Computed properties of Ti2SiSn (P-6m2)

This crystal was modelled from Ti2SiGe (Pmn21; itself made from NiSi by substitution) by replacing Ge by Sn.

How was it computed?
Structure relaxed by PBEsol in the program Quantum ESPRESSO. Also run on that structure: r2SCAN (VASP). Relaxed separately: LDA (VASP).

Computing times, on virtual CPUs of a shared server
Method | k-points | One run
PBEsol (Quantum ESPRESSO) | 6×12×12 | 1.7 min on 4 CPUs
LDA (VASP) | 6×12×12 | not given
r2SCAN (VASP) | 6×12×12 | not given
One run is the wall time to compute the 4-atom cell from scratch, at fixed geometry with those k-points, plus any analysis of its bands, orbitals and charges, which differs between methods.

The cell's proportions changed by 47% as it relaxed. The density of states is a broadened average over interpolated bands, and can be 20% or more from the value at the Fermi level itself. The Fermi velocity is from interpolated bands, which at times puts it 10 to 20% too low.

Where are the atoms?
The crystal is hexagonal (P-6m2). Its primitive cell in extended XYZ format, in Å:
4
Lattice="0 -8.4042 0 1.5334 0 2.656 -1.5334 0 2.656" pbc="T T T"
Si 0 -4.202 0.443
Ti 0 -6.114 3.984
Ti 0 -2.29 3.984
Sn 0 0 2.213

What does the calculation predict?
Property | Method and value
Formation energy (eV/atom) | PBEsol gives −0.407, LDA gives −0.407
Volume per atom (Å³) | PBEsol gives 17.11, LDA gives 16.74
Density of states at E_F (states/eV per atom) | PBEsol gives 0.81, r2SCAN gives 0.73, LDA gives 0.82
Mean Fermi velocity (10⁵ m/s) | PBEsol gives 4.0, r2SCAN gives 4.5, LDA gives 3.9

It has no band gap in PBEsol, and the states at the Fermi level are mainly Ti d. The machine-learned potential SevenNet-l3i5 has no result, as it relaxes the parent to another structure.